Relaxed structures: Bi3SbTe6

Sheets with different numbers of (100) layers were taken from layered Bi3SbTe6, stacked as in the bulk. Indices refer to the conventional cell of the ordered crystal (Cm). On the hexagonal axes of the simpler crystal in which Sb and Bi aren't told apart, (100) is of the type {0001}. Each sheet stands free in vacuum, and its atoms and in-plane lattice relaxed.

Bi3SbTe6 (Cm), relaxed in PBE+D3(BJ):
{"group": "Cm", "cell": {"a": 20.291, "b": 4.357, "c": 7.553, "beta": 97.1}, "sites": [["Bi", "2a", 0.0991, 0, 0.7005], ["Bi", "2a", 0.399, 0.5, 0.3002], ["Bi", "2a", 0.4019, 0, 0.8002], ["Sb", "2a", 0.1008, 0.5, 0.1989], ["Te", "2a", 0.001, 0.5, 0.4966], ["Te", "2a", 0.0021, 0, 0.0046], ["Te", "2a", 0.1841, 0, 0.3877], ["Te", "2a", 0.185, 0.5, 0.9022], ["Te", "2a", 0.3132, 0.5, 0.6063], ["Te", "2a", 0.3138, 0, 0.1027]]}
